Relaxed structures: LuAsO4

In LuAsO4, a fraction x of the As atoms was replaced by V. Every composition used one cell of 12 atoms with 2 of these sites, and the atoms and the lattice relaxed.

Lu2VAsO8 (I-4m2), relaxed in PBE (CP2K):
{"group": "I-4m2", "cell": {"a": 7.083, "c": 6.283}, "sites": [["As", "2b", 0, 0, 0.5], ["Lu", "2a", 0, 0, 0], ["Lu", "2c", 0, 0.5, 0.25], ["O", "8i", 0, 0.1829, 0.3186], ["O", "8i", 0, 0.3149, 0.9276], ["V", "2d", 0, 0.5, 0.75]]}
